Relaxed structures from a DFT study of interstitial N in Ga2O3 (R-3c)

They can include metastable forms and reference structures, such as a clean host or a free molecule. Learned potentials proposed many of the starting structures, and made any amorphous part.

A periodic cell (Ga32NO48, charge -3), relaxed in r2SCAN:
81
Lattice="-4.9855 -8.6352 0 -9.971 0 0 -4.9855 -2.8784 -8.9624" pbc="T T T"
Ga -9.951 -8.617 -8.75
Ga -14.95 -8.613 -8.608
Ga -12.459 -4.327 -8.638
Ga -7.352 -4.306 -8.435
O -11.762 -11.09 -8.06
O -6.609 -6.064 -8.14
O -11.696 -8.636 -7.863
O -14.046 -10.051 -7.782
O -8.99 -10.075 -7.804
O -16.671 -8.833 -7.779
O -9.23 -7.066 -7.825
O -14.227 -7.036 -7.752
O -11.453 -5.73 -7.817
O -14.161 -4.435 -7.808
O -9.179 -4.423 -7.796
O -11.713 -2.774 -7.798
Ga -5.072 -2.849 -7.094
Ga -7.478 -7.253 -7.013
Ga -12.481 -7.147 -6.998
Ga -9.973 -2.868 -6.978
O -6.379 -4.215 -6.69
Ga -12.486 -10.013 -6.544
Ga -17.481 -10.136 -6.38
Ga -9.97 -5.781 -6.403
Ga -15.002 -5.622 -6.172
O -10.778 -10.28 -5.631
O -15.729 -10.223 -5.565
O -8.265 -8.559 -5.579
O -13.229 -8.503 -5.59
O -15.981 -7.248 -5.594
O -10.934 -7.239 -5.591
O -13.133 -5.877 -5.565
O -8.244 -5.94 -5.584
O -10.697 -4.201 -5.572
O -13.462 -2.939 -5.56
O -8.456 -2.825 -5.584
Ga -7.362 -4.297 -4.989
Ga -10.004 -8.722 -4.775
Ga -14.962 -8.647 -4.765
Ga -12.399 -4.301 -4.652
N -5.559 -4.732 -4.553
Ga -12.434 -7.186 -4.179
Ga -7.522 -7.224 -4.159
Ga -9.898 -2.872 -4.154
Ga -4.967 -2.974 -4.075
O -11.497 -8.649 -3.356
O -9.276 -7.361 -3.371
O -14.187 -7.298 -3.371
O -11.633 -5.668 -3.36
O -8.942 -4.334 -3.384
O -4.239 -1.339 -3.359
O -6.486 -8.668 -3.347
O -11.589 -2.95 -3.31
O -9.202 -1.272 -3.328
O -6.749 -2.918 -3.244
O -3.714 -4.234 -3.136
O -6.975 -5.975 -2.901
Ga -5.092 -5.633 -2.881
Ga -9.938 -5.756 -2.526
Ga -7.488 -1.409 -2.475
Ga -2.482 -1.444 -2.458
Ga -7.478 -4.301 -1.984
Ga -14.947 -8.596 -1.931
Ga -9.973 -8.624 -1.947
Ga -12.423 -4.295 -1.762
O -8.241 -8.707 -1.196
O -10.655 -4.47 -1.154
O -5.703 -4.397 -1.168
O -13.201 -8.756 -1.098
O -10.724 -7.088 -1.096
O -5.621 -7.046 -1.09
O -8.246 -2.757 -1.062
O -3.245 -2.664 -1.094
O -5.949 -1.402 -1.06
O -13.348 -5.745 -0.989
O -8.523 -5.694 -1.008
O -10.914 -1.396 -1.032
Ga -7.426 -7.132 -0.502
Ga -4.949 -2.853 -0.28
Ga -12.432 -7.2 -0.247
Ga -9.968 -2.891 -0.199

A periodic cell (Ga32NO48, charge -1), relaxed in r2SCAN:
81
Lattice="-4.9855 -8.6352 0 -9.971 0 0 -4.9855 -2.8784 -8.9624" pbc="T T T"
Ga -12.485 -4.32 -8.653
Ga -7.497 -4.293 -8.656
Ga -14.974 -8.612 -8.644
Ga -10.016 -8.628 -8.634
O -9.258 -7.063 -7.873
O -9.255 -4.409 -7.866
O -6.753 -2.7 -7.881
O -14.008 -10.06 -7.838
O -9.02 -10.064 -7.837
O -16.72 -8.773 -7.833
O -11.753 -8.735 -7.846
O -14.241 -7.048 -7.805
O -11.518 -5.761 -7.837
O -6.52 -5.734 -7.835
O -14.206 -4.44 -7.818
O -11.737 -2.743 -7.819
Ga -7.52 -7.183 -7.053
Ga -12.53 -7.175 -6.995
Ga -10.001 -2.859 -7.011
Ga -5.018 -2.867 -7.03
Ga -10.048 -5.745 -6.459
Ga -17.475 -10.064 -6.399
Ga -12.492 -10.055 -6.439
Ga -15.05 -5.737 -6.281
O -16.008 -7.284 -5.679
O -8.331 -5.89 -5.744
O -5.838 -4.073 -5.708
O -15.738 -10.188 -5.588
O -10.764 -10.179 -5.62
O -13.25 -8.5 -5.6
O -8.303 -8.514 -5.6
O -11.002 -7.194 -5.604
O -10.776 -4.175 -5.609
O -13.473 -2.87 -5.593
O -8.507 -2.855 -5.617
O -13.269 -5.87 -5.55
Ga -10.027 -8.655 -4.767
Ga -7.596 -4.322 -4.845
Ga -14.97 -8.604 -4.741
Ga -12.48 -4.29 -4.734
Ga -12.438 -7.198 -4.172
Ga -7.579 -7.233 -4.218
Ga -5.014 -2.915 -4.171
Ga -10 -2.839 -4.18
O -5.671 -5.619 -3.88
N -7.046 -5.576 -3.502
O -6.504 -8.61 -3.355
O -9.309 -7.338 -3.368
O -6.734 -2.957 -3.368
O -4.246 -1.305 -3.358
O -11.498 -8.654 -3.35
O -14.06 -7.433 -3.253
O -11.712 -5.614 -3.341
O -9.122 -4.264 -3.334
O -3.853 -4.174 -3.266
O -11.682 -2.939 -3.335
O -9.228 -1.309 -3.346
Ga -9.983 -5.744 -2.521
Ga -7.499 -1.443 -2.522
Ga -2.511 -1.404 -2.533
Ga -4.714 -5.765 -2.401
Ga -9.997 -8.629 -1.951
Ga -7.466 -4.337 -2.009
Ga -14.956 -8.641 -1.929
Ga -12.396 -4.225 -1.913
O -13.225 -8.778 -1.072
O -8.247 -8.736 -1.142
O -10.745 -7.066 -1.107
O -5.725 -7.043 -1.117
O -8.494 -5.741 -1.101
O -5.722 -4.453 -1.134
O -10.725 -4.423 -1.067
O -8.229 -2.768 -1.108
O -3.243 -2.698 -1.082
O -10.95 -1.419 -1.093
O -5.977 -1.43 -1.105
O -13.361 -5.707 -1.049
Ga -12.458 -7.207 -0.26
Ga -7.497 -7.17 -0.32
Ga -4.998 -2.874 -0.313
Ga -9.96 -2.854 -0.238

A periodic cell (Ga32NO48, charge +1, atomic moments summing to 1.6 μB), relaxed in r2SCAN:
81
Lattice="-4.9855 -8.6352 0 -9.971 0 0 -4.9855 -2.8784 -8.9624" pbc="T T T"
Ga -14.957 -8.671 -8.691
Ga -12.512 -4.31 -8.659
Ga -9.991 -8.638 -8.648
Ga -7.511 -4.335 -8.644
O -11.589 -5.819 -7.897
O -6.494 -5.795 -7.891
O -13.99 -10.094 -7.83
O -9.007 -10.065 -7.817
O -16.682 -8.824 -7.849
O -11.731 -8.784 -7.837
O -14.26 -7.093 -7.836
O -9.233 -7.051 -7.795
O -9.29 -4.461 -7.847
O -14.23 -4.449 -7.822
O -11.741 -2.762 -7.83
O -6.747 -2.776 -7.804
Ga -7.44 -7.283 -7.124
Ga -12.565 -7.258 -7.013
Ga -10.001 -2.873 -7.011
Ga -4.997 -2.873 -6.997
Ga -10.261 -5.768 -6.546
Ga -17.467 -10.082 -6.408
Ga -12.478 -10.075 -6.416
Ga -14.989 -5.746 -6.414
O -7.867 -5.439 -5.969
O -15.734 -10.204 -5.588
O -10.739 -10.198 -5.579
O -13.271 -8.522 -5.598
O -8.244 -8.452 -5.598
O -16.013 -7.182 -5.586
O -11.048 -7.244 -5.615
O -13.253 -5.895 -5.596
O -10.786 -4.178 -5.622
O -5.69 -4.149 -5.554
O -13.441 -2.864 -5.575
O -8.47 -2.847 -5.549
N -8.776 -5.962 -5.228
Ga -14.981 -8.637 -4.77
Ga -9.998 -8.622 -4.763
Ga -12.492 -4.329 -4.755
Ga -7.351 -4.074 -4.615
Ga -12.496 -7.208 -4.174
Ga -9.995 -2.864 -4.169
Ga -4.912 -2.838 -4.161
Ga -7.456 -7.274 -4.056
O -14.232 -7.322 -3.357
O -11.707 -5.639 -3.371
O -6.751 -5.609 -3.371
O -6.489 -8.681 -3.329
O -11.497 -8.629 -3.35
O -9.22 -7.361 -3.289
O -8.97 -4.279 -3.334
O -4.007 -4.323 -3.334
O -11.715 -3.02 -3.344
O -6.64 -2.957 -3.265
O -9.221 -1.304 -3.342
O -4.209 -1.284 -3.34
Ga -9.977 -5.754 -2.532
Ga -5.002 -5.758 -2.52
Ga -2.494 -1.47 -2.487
Ga -7.495 -1.411 -2.51
Ga -14.97 -8.647 -1.924
Ga -9.984 -8.642 -1.911
Ga -12.469 -4.342 -1.942
Ga -7.498 -4.32 -1.866
O -13.242 -8.768 -1.106
O -8.246 -8.788 -1.087
O -10.747 -7.077 -1.111
O -5.763 -7.076 -1.116
O -13.457 -5.762 -1.094
O -8.462 -5.779 -1.107
O -10.732 -4.471 -1.131
O -5.75 -4.465 -1.1
O -3.264 -2.774 -1.109
O -8.265 -2.746 -1.111
O -10.968 -1.446 -1.104
O -5.992 -1.429 -1.097
Ga -12.48 -7.213 -0.289
Ga -7.483 -7.226 -0.269
Ga -9.996 -2.892 -0.299
Ga -5.005 -2.873 -0.337

A periodic cell (Ga32NO48, charge +3), relaxed in r2SCAN:
81
Lattice="-4.9855 -8.6352 0 -9.971 0 0 -4.9855 -2.8784 -8.9624" pbc="T T T"
Ga -7.479 -4.32 -8.826
Ga -9.953 -8.65 -8.623
Ga -14.975 -8.645 -8.621
Ga -12.464 -4.299 -8.62
O -13.964 -10.067 -7.838
O -8.989 -10.082 -7.836
O -16.697 -8.767 -7.836
O -11.715 -8.767 -7.839
O -14.198 -7.057 -7.836
O -9.229 -7.062 -7.839
O -11.478 -5.766 -7.837
O -6.569 -5.691 -7.758
O -14.199 -4.463 -7.837
O -9.116 -4.423 -7.754
O -6.75 -2.844 -7.754
O -11.706 -2.747 -7.834
Ga -12.465 -7.199 -6.96
Ga -7.505 -7.241 -7.031
Ga -4.939 -2.882 -7.029
Ga -9.994 -2.838 -7.028
Ga -17.451 -10.078 -6.411
Ga -12.472 -9.987 -6.41
Ga -14.877 -5.794 -6.407
Ga -10.044 -5.812 -6.408
Ga -7.482 -4.32 -5.999
O -10.755 -10.25 -5.576
O -15.718 -10.183 -5.599
O -13.251 -8.474 -5.576
O -8.255 -8.527 -5.599
O -15.96 -7.153 -5.575
O -10.969 -7.243 -5.574
O -13.174 -5.883 -5.576
O -8.291 -5.946 -5.642
O -10.678 -4.194 -5.576
O -5.669 -4.212 -5.641
O -13.421 -2.89 -5.598
O -8.479 -2.803 -5.64
Ga -9.982 -8.676 -4.766
Ga -14.984 -8.61 -4.769
Ga -12.426 -4.311 -4.766
Ga -7.528 -7.201 -4.241
Ga -4.961 -2.921 -4.239
Ga -9.949 -2.837 -4.24
Ga -12.464 -7.197 -4.148
N -7.48 -4.323 -3.847
O -6.516 -8.591 -3.367
O -9.215 -7.323 -3.356
O -4.009 -4.323 -3.357
O -11.658 -3.019 -3.364
O -9.212 -1.311 -3.356
O -4.264 -1.349 -3.364
O -11.502 -8.678 -3.341
O -14.227 -7.29 -3.341
O -11.661 -5.623 -3.339
O -6.897 -5.49 -3.256
O -8.781 -4.24 -3.253
O -6.755 -3.229 -3.251
Ga -2.494 -1.442 -2.612
Ga -9.975 -5.835 -2.459
Ga -4.915 -5.728 -2.461
Ga -7.541 -1.394 -2.459
Ga -9.989 -8.668 -1.943
Ga -14.978 -8.607 -1.945
Ga -12.426 -4.321 -1.942
Ga -7.478 -4.317 -1.383
O -13.247 -8.755 -1.098
O -8.24 -8.773 -1.142
O -10.726 -7.098 -1.097
O -5.782 -7.042 -1.122
O -8.491 -5.798 -1.06
O -13.42 -5.745 -1.098
O -5.69 -4.463 -1.061
O -10.682 -4.432 -1.119
O -3.245 -2.757 -1.14
O -8.254 -2.701 -1.06
O -5.971 -1.489 -1.12
O -10.953 -1.435 -1.141
Ga -12.464 -7.2 -0.292
Ga -7.497 -7.243 -0.256
Ga -4.94 -2.876 -0.256
Ga -10.001 -2.842 -0.255

A periodic cell (Ga32NO48, charge +5), relaxed in r2SCAN:
81
Lattice="-4.9855 -8.6352 0 -9.971 0 0 -4.9855 -2.8784 -8.9624" pbc="T T T"
Ga -7.479 -4.321 -8.932
Ga -14.983 -8.665 -8.617
Ga -9.935 -8.645 -8.618
Ga -12.474 -4.287 -8.614
O -11.749 -8.646 -7.911
O -14.08 -7.09 -7.913
O -11.558 -5.849 -7.902
O -13.941 -10.077 -7.843
O -8.985 -10.076 -7.843
O -16.696 -8.77 -7.842
O -9.235 -7.036 -7.841
O -6.576 -5.665 -7.775
O -14.219 -4.481 -7.84
O -9.087 -4.424 -7.768
O -6.765 -2.857 -7.78
O -11.713 -2.745 -7.841
Ga -7.49 -7.233 -7.07
Ga -9.998 -2.854 -7.067
Ga -4.954 -2.872 -7.07
Ga -12.468 -7.2 -6.75
Ga -17.451 -10.079 -6.428
Ga -12.507 -10.019 -6.407
Ga -14.887 -5.75 -6.403
Ga -10.007 -5.826 -6.404
Ga -7.485 -4.322 -6.292
O -15.7 -10.164 -5.639
O -10.768 -10.242 -5.617
O -8.281 -8.52 -5.639
O -15.948 -7.146 -5.617
O -8.253 -5.897 -5.623
O -10.68 -4.207 -5.614
O -5.734 -4.199 -5.628
O -13.416 -2.915 -5.638
O -8.457 -2.863 -5.621
O -13.234 -8.499 -5.532
O -10.96 -7.216 -5.529
O -13.205 -5.886 -5.532
Ga -10.008 -8.694 -4.77
Ga -14.988 -8.58 -4.77
Ga -12.401 -4.323 -4.767
Ga -7.577 -7.255 -4.319
Ga -4.89 -2.937 -4.318
Ga -9.972 -2.767 -4.316
Ga -12.463 -7.199 -4.033
O -6.522 -8.576 -3.409
O -9.213 -7.326 -3.361
O -6.84 -5.412 -3.367
O -8.739 -4.316 -3.357
N -7.474 -4.317 -3.36
O -4.008 -4.319 -3.361
O -6.841 -3.219 -3.358
O -11.643 -3.019 -3.406
O -4.273 -1.362 -3.407
O -9.215 -1.311 -3.358
O -11.506 -8.7 -3.314
O -14.24 -7.276 -3.314
O -11.644 -5.618 -3.312
Ga -2.494 -1.441 -2.689
Ga -9.971 -5.873 -2.403
Ga -4.889 -5.704 -2.405
Ga -7.574 -1.385 -2.402
Ga -10.001 -8.697 -1.952
Ga -14.99 -8.585 -1.954
Ga -12.398 -4.316 -1.952
O -8.245 -8.782 -1.192
O -3.235 -2.758 -1.189
O -10.956 -1.428 -1.189
O -13.263 -8.76 -1.082
O -10.716 -7.115 -1.083
O -5.781 -7.036 -1.108
O -8.455 -5.78 -1.099
O -13.414 -5.726 -1.083
O -10.674 -4.434 -1.107
O -5.73 -4.44 -1.097
O -8.247 -2.747 -1.094
O -5.975 -1.494 -1.102
Ga -7.48 -4.325 -0.425
Ga -7.518 -7.261 -0.316
Ga -12.466 -7.2 -0.295
Ga -4.915 -2.89 -0.316
Ga -9.999 -2.816 -0.315

A periodic cell (Ga32NO48, charge -2, atomic moments summing to 0.8 μB), relaxed in r2SCAN:
81
Lattice="-4.9855 -8.6352 0 -9.971 0 0 -4.9855 -2.8784 -8.9624" pbc="T T T"
Ga -9.963 -8.62 -8.701
Ga -14.955 -8.62 -8.628
Ga -12.452 -4.329 -8.639
Ga -7.377 -4.301 -8.489
O -11.738 -11.143 -8.041
O -6.548 -5.981 -8.044
O -11.703 -8.673 -7.851
O -14.019 -10.056 -7.809
O -8.989 -10.071 -7.818
O -16.684 -8.812 -7.807
O -14.21 -7.052 -7.78
O -9.216 -7.066 -7.82
O -11.448 -5.738 -7.816
O -14.166 -4.448 -7.821
O -9.174 -4.428 -7.792
O -11.709 -2.766 -7.81
Ga -5.032 -2.854 -7.071
Ga -12.469 -7.162 -6.997
Ga -7.475 -7.239 -7.003
Ga -9.97 -2.867 -6.981
O -6.349 -4.138 -6.566
Ga -12.473 -10.044 -6.495
Ga -17.469 -10.115 -6.392
Ga -9.964 -5.771 -6.391
Ga -14.989 -5.683 -6.28
O -10.755 -10.252 -5.609
O -15.731 -10.215 -5.571
O -13.221 -8.51 -5.585
O -8.252 -8.548 -5.578
O -15.969 -7.251 -5.598
O -10.927 -7.229 -5.583
O -13.139 -5.897 -5.583
O -8.237 -5.931 -5.57
O -10.714 -4.197 -5.575
O -13.456 -2.922 -5.582
O -8.478 -2.825 -5.573
Ga -7.412 -4.299 -4.884
Ga -9.985 -8.69 -4.764
Ga -14.956 -8.648 -4.764
N -5.525 -4.658 -4.72
Ga -12.438 -4.315 -4.693
Ga -12.439 -7.192 -4.182
Ga -7.494 -7.213 -4.157
Ga -9.935 -2.875 -4.159
Ga -4.976 -2.928 -4.109
O -14.19 -7.303 -3.367
O -9.242 -7.35 -3.353
O -8.959 -4.329 -3.378
O -6.492 -8.656 -3.337
O -11.489 -8.644 -3.348
O -11.662 -5.653 -3.349
O -11.644 -2.975 -3.319
O -6.754 -2.945 -3.271
O -9.216 -1.283 -3.329
O -4.235 -1.334 -3.349
O -3.813 -4.272 -3.16
O -6.871 -5.84 -3.034
Ga -5.018 -5.702 -2.655
Ga -9.95 -5.759 -2.53
Ga -7.492 -1.415 -2.49
Ga -2.489 -1.444 -2.463
Ga -7.476 -4.301 -1.957
Ga -14.957 -8.61 -1.928
Ga -9.974 -8.631 -1.936
Ga -12.43 -4.309 -1.821
O -8.245 -8.735 -1.161
O -13.21 -8.76 -1.103
O -10.728 -7.081 -1.102
O -5.669 -7.039 -1.105
O -8.504 -5.713 -1.053
O -10.676 -4.469 -1.14
O -5.715 -4.405 -1.127
O -8.241 -2.757 -1.074
O -3.232 -2.699 -1.083
O -10.924 -1.413 -1.057
O -5.953 -1.418 -1.07
O -13.398 -5.761 -1.043
Ga -7.466 -7.15 -0.417
Ga -12.445 -7.201 -0.261
Ga -4.947 -2.856 -0.267
Ga -9.964 -2.892 -0.234

A periodic cell (Ga32NO48, atomic moments summing to 0.8 μB), relaxed in r2SCAN:
81
Lattice="-4.9855 -8.6352 0 -9.971 0 0 -4.9855 -2.8784 -8.9624" pbc="T T T"
Ga -14.97 -8.614 -8.652
Ga -12.483 -4.312 -8.658
Ga -7.499 -4.286 -8.667
Ga -10.001 -8.627 -8.594
O -6.521 -5.733 -7.853
O -9.248 -4.412 -7.86
O -6.747 -2.714 -7.862
O -14 -10.059 -7.844
O -9.015 -10.073 -7.833
O -16.705 -8.77 -7.833
O -11.745 -8.735 -7.837
O -14.231 -7.042 -7.82
O -9.25 -7.047 -7.849
O -11.514 -5.753 -7.841
O -14.214 -4.437 -7.824
O -11.734 -2.743 -7.828
Ga -7.504 -7.185 -7.071
Ga -12.514 -7.169 -6.996
Ga -10.001 -2.854 -7.021
Ga -5.019 -2.874 -7.014
Ga -17.478 -10.072 -6.414
Ga -12.498 -10.044 -6.444
Ga -15.021 -5.753 -6.377
Ga -10.027 -5.738 -6.448
O -16.008 -7.258 -5.673
O -8.292 -5.87 -5.688
O -15.747 -10.184 -5.597
O -10.775 -10.204 -5.608
O -13.255 -8.489 -5.597
O -8.324 -8.517 -5.63
O -10.995 -7.186 -5.605
O -13.273 -5.87 -5.561
O -10.768 -4.172 -5.609
O -5.82 -4.144 -5.641
O -13.479 -2.873 -5.593
O -8.514 -2.832 -5.623
Ga -10.048 -8.659 -4.776
Ga -14.981 -8.608 -4.757
Ga -12.482 -4.296 -4.751
Ga -7.603 -4.277 -4.846
Ga -7.617 -7.281 -4.279
Ga -12.451 -7.188 -4.176
Ga -5.005 -2.896 -4.169
Ga -10.007 -2.833 -4.191
O -5.795 -5.691 -3.781
O -11.51 -8.659 -3.363
O -6.516 -8.6 -3.371
O -9.309 -7.338 -3.377
O -9.063 -4.276 -3.38
O -6.747 -3.024 -3.375
O -9.231 -1.296 -3.355
O -4.25 -1.303 -3.363
O -14.096 -7.373 -3.264
N -7.054 -5.684 -3.349
O -11.71 -5.606 -3.347
O -3.887 -4.207 -3.289
O -11.689 -2.944 -3.345
Ga -9.979 -5.744 -2.532
Ga -7.502 -1.449 -2.533
Ga -2.509 -1.398 -2.535
Ga -4.68 -5.731 -2.347
Ga -9.997 -8.628 -1.952
Ga -14.955 -8.624 -1.935
Ga -7.475 -4.318 -1.922
Ga -12.383 -4.217 -1.926
O -13.223 -8.768 -1.087
O -8.245 -8.732 -1.142
O -10.739 -7.063 -1.116
O -5.714 -7.03 -1.107
O -8.494 -5.744 -1.095
O -5.712 -4.45 -1.121
O -10.701 -4.415 -1.1
O -8.238 -2.75 -1.114
O -3.245 -2.701 -1.094
O -10.953 -1.408 -1.111
O -5.98 -1.439 -1.125
O -13.334 -5.683 -1.022
Ga -12.448 -7.208 -0.264
Ga -7.488 -7.174 -0.311
Ga -4.991 -2.863 -0.303
Ga -9.972 -2.843 -0.261

A periodic cell (Ga32NO48, charge +2, atomic moments summing to 0.8 μB), relaxed in r2SCAN:
81
Lattice="-4.9855 -8.6352 0 -9.971 0 0 -4.9855 -2.8784 -8.9624" pbc="T T T"
Ga -12.489 -4.325 -8.692
Ga -14.955 -8.655 -8.644
Ga -9.969 -8.64 -8.649
Ga -7.472 -4.326 -8.65
O -13.962 -10.078 -7.86
O -16.686 -8.809 -7.858
O -11.717 -8.767 -7.864
O -11.547 -5.805 -7.916
O -14.214 -4.471 -7.869
O -11.744 -2.755 -7.869
O -8.996 -10.067 -7.828
O -14.239 -7.076 -7.844
O -9.211 -7.043 -7.788
O -6.555 -5.771 -7.777
O -9.234 -4.46 -7.837
O -6.719 -2.761 -7.822
Ga -7.457 -7.294 -7.086
Ga -9.997 -2.854 -7.1
Ga -12.506 -7.228 -7.024
Ga -4.972 -2.882 -7.031
Ga -10.159 -5.725 -6.566
Ga -17.473 -10.067 -6.426
Ga -12.453 -10.06 -6.444
Ga -14.955 -5.765 -6.445
O -15.716 -10.132 -5.658
O -10.832 -4.105 -5.721
O -10.728 -10.206 -5.585
O -13.231 -8.501 -5.618
O -8.233 -8.428 -5.591
O -10.958 -7.192 -5.623
O -16.017 -7.139 -5.58
O -13.225 -5.896 -5.61
O -5.664 -4.177 -5.615
O -13.442 -2.857 -5.596
O -8.461 -2.854 -5.608
O -8.399 -5.637 -5.303
Ga -14.953 -8.587 -4.789
Ga -9.976 -8.626 -4.769
Ga -12.494 -4.326 -4.774
Ga -7.283 -4.093 -4.772
N -9.427 -5.393 -4.404
Ga -10.061 -2.737 -4.31
Ga -12.468 -7.207 -4.195
Ga -4.912 -2.845 -4.172
Ga -7.418 -7.253 -4.078
O -9.067 -4.334 -3.562
O -11.474 -8.636 -3.364
O -14.211 -7.335 -3.378
O -4.001 -4.325 -3.356
O -11.695 -3.021 -3.38
O -9.209 -1.315 -3.388
O -6.465 -8.686 -3.344
O -9.157 -7.423 -3.269
O -11.738 -5.656 -3.32
O -6.737 -5.59 -3.342
O -6.684 -3.008 -3.323
O -4.2 -1.315 -3.343
Ga -7.49 -1.434 -2.551
Ga -4.963 -5.78 -2.527
Ga -2.474 -1.475 -2.505
Ga -10.075 -5.938 -2.398
Ga -14.963 -8.663 -1.939
Ga -9.957 -8.716 -1.918
Ga -12.471 -4.346 -1.944
Ga -7.382 -4.363 -1.847
O -8.473 -5.768 -1.156
O -8.264 -2.818 -1.202
O -13.232 -8.803 -1.137
O -8.225 -8.81 -1.085
O -10.729 -7.156 -1.066
O -5.749 -7.085 -1.132
O -13.443 -5.779 -1.098
O -10.732 -4.493 -1.122
O -5.678 -4.473 -1.094
O -3.232 -2.779 -1.113
O -10.95 -1.476 -1.108
O -5.984 -1.48 -1.123
Ga -12.492 -7.237 -0.297
Ga -7.473 -7.225 -0.3
Ga -9.969 -2.91 -0.316
Ga -4.962 -2.881 -0.326

A periodic cell (Ga32NO48, charge +4, atomic moments summing to 0.8 μB), relaxed in r2SCAN:
81
Lattice="-4.9855 -8.6352 0 -9.971 0 0 -4.9855 -2.8784 -8.9624" pbc="T T T"
Ga -7.478 -4.322 -8.914
Ga -14.987 -8.666 -8.632
Ga -9.932 -8.648 -8.632
Ga -12.473 -4.281 -8.63
O -11.748 -8.654 -7.911
O -14.089 -7.087 -7.909
O -11.554 -5.846 -7.907
O -13.949 -10.077 -7.84
O -8.982 -10.076 -7.842
O -16.697 -8.772 -7.841
O -9.229 -7.044 -7.839
O -6.571 -5.672 -7.776
O -14.213 -4.471 -7.84
O -9.096 -4.426 -7.77
O -6.762 -2.855 -7.777
O -11.713 -2.743 -7.841
Ga -7.488 -7.238 -7.051
Ga -4.947 -2.869 -7.051
Ga -10.001 -2.851 -7.048
Ga -12.466 -7.198 -6.77
Ga -17.45 -10.077 -6.416
Ga -12.5 -10.009 -6.414
Ga -14.881 -5.762 -6.415
Ga -10.014 -5.825 -6.413
Ga -7.483 -4.32 -6.237
O -15.702 -10.187 -5.619
O -10.764 -10.228 -5.624
O -8.259 -8.511 -5.619
O -15.937 -7.155 -5.623
O -8.259 -5.905 -5.64
O -10.691 -4.214 -5.623
O -5.719 -4.204 -5.643
O -13.432 -2.901 -5.619
O -8.461 -2.851 -5.638
O -13.236 -8.496 -5.538
O -10.958 -7.219 -5.536
O -13.2 -5.884 -5.538
Ga -9.985 -8.685 -4.763
Ga -14.99 -8.601 -4.764
Ga -12.416 -4.309 -4.763
Ga -7.542 -7.192 -4.279
Ga -4.958 -2.938 -4.28
Ga -9.936 -2.828 -4.275
Ga -12.463 -7.198 -4.032
N -7.478 -4.319 -3.59
O -6.518 -8.575 -3.399
O -9.211 -7.318 -3.36
O -4.014 -4.321 -3.362
O -11.644 -3.023 -3.397
O -4.276 -1.359 -3.398
O -9.212 -1.317 -3.36
O -11.507 -8.705 -3.321
O -14.244 -7.275 -3.32
O -11.641 -5.614 -3.32
O -6.864 -5.482 -3.303
O -8.794 -4.268 -3.301
O -6.778 -3.206 -3.307
Ga -2.495 -1.441 -2.685
Ga -9.927 -5.812 -2.442
Ga -4.961 -5.696 -2.442
Ga -7.549 -1.454 -2.441
Ga -10.01 -8.673 -1.953
Ga -14.971 -8.591 -1.954
Ga -12.414 -4.333 -1.953
O -8.251 -8.784 -1.184
O -3.232 -2.76 -1.182
O -10.956 -1.423 -1.182
O -13.243 -8.769 -1.099
O -10.719 -7.091 -1.1
O -5.781 -7.05 -1.1
O -8.466 -5.789 -1.074
O -13.432 -5.739 -1.099
O -10.686 -4.428 -1.101
O -5.715 -4.444 -1.076
O -8.253 -2.735 -1.073
O -5.966 -1.487 -1.099
Ga -7.479 -4.324 -0.491
Ga -7.515 -7.268 -0.308
Ga -12.465 -7.199 -0.306
Ga -4.912 -2.881 -0.308
Ga -10.008 -2.817 -0.307

A periodic cell (Ga32NO48, charge +4, atomic moments summing to 0.8 μB), relaxed in r2SCAN:
81
Lattice="-4.9855 -8.6352 0 -9.971 0 0 -4.9855 -2.8784 -8.9624" pbc="T T T"
Ga -7.479 -4.321 -8.92
Ga -14.987 -8.666 -8.633
Ga -9.932 -8.648 -8.633
Ga -12.473 -4.281 -8.631
O -11.748 -8.651 -7.909
O -14.085 -7.089 -7.909
O -11.557 -5.847 -7.905
O -13.948 -10.076 -7.843
O -8.982 -10.076 -7.843
O -16.697 -8.773 -7.842
O -9.231 -7.043 -7.841
O -6.572 -5.669 -7.777
O -14.214 -4.473 -7.841
O -9.093 -4.426 -7.771
O -6.763 -2.857 -7.778
O -11.713 -2.742 -7.842
Ga -7.489 -7.237 -7.055
Ga -10.001 -2.852 -7.052
Ga -4.948 -2.87 -7.055
Ga -12.466 -7.199 -6.762
Ga -17.45 -10.077 -6.418
Ga -12.5 -10.012 -6.413
Ga -14.882 -5.76 -6.413
Ga -10.013 -5.824 -6.412
Ga -7.483 -4.321 -6.249
O -15.701 -10.186 -5.621
O -10.762 -10.226 -5.628
O -8.259 -8.51 -5.621
O -15.936 -7.158 -5.628
O -8.257 -5.903 -5.64
O -10.694 -4.212 -5.628
O -5.723 -4.203 -5.643
O -13.433 -2.902 -5.621
O -8.459 -2.855 -5.638
O -13.235 -8.498 -5.534
O -10.957 -7.218 -5.532
O -13.202 -5.884 -5.534
Ga -9.985 -8.686 -4.763
Ga -14.991 -8.601 -4.765
Ga -12.415 -4.308 -4.764
Ga -7.545 -7.189 -4.284
Ga -4.96 -2.943 -4.284
Ga -9.931 -2.826 -4.282
Ga -12.463 -7.198 -4.028
O -6.519 -8.572 -3.402
O -9.209 -7.319 -3.359
O -6.811 -5.472 -3.362
O -8.812 -4.316 -3.355
N -7.478 -4.318 -3.364
O -4.015 -4.319 -3.36
O -6.811 -3.164 -3.361
O -11.64 -3.023 -3.399
O -4.278 -1.361 -3.4
O -9.213 -1.318 -3.358
O -11.505 -8.704 -3.319
O -14.245 -7.277 -3.319
O -11.642 -5.613 -3.319
Ga -2.495 -1.441 -2.693
Ga -9.93 -5.812 -2.439
Ga -4.96 -5.698 -2.441
Ga -7.547 -1.452 -2.439
Ga -10.009 -8.673 -1.953
Ga -14.971 -8.592 -1.954
Ga -12.415 -4.332 -1.953
O -8.249 -8.783 -1.187
O -3.233 -2.759 -1.186
O -10.957 -1.425 -1.186
O -13.243 -8.77 -1.099
O -10.718 -7.091 -1.1
O -5.778 -7.052 -1.094
O -8.459 -5.786 -1.081
O -13.433 -5.739 -1.1
O -10.69 -4.429 -1.094
O -5.722 -4.44 -1.082
O -8.254 -2.742 -1.079
O -5.965 -1.483 -1.092
Ga -7.48 -4.324 -0.47
Ga -7.515 -7.267 -0.311
Ga -12.465 -7.199 -0.307
Ga -4.912 -2.883 -0.311
Ga -10.008 -2.817 -0.31
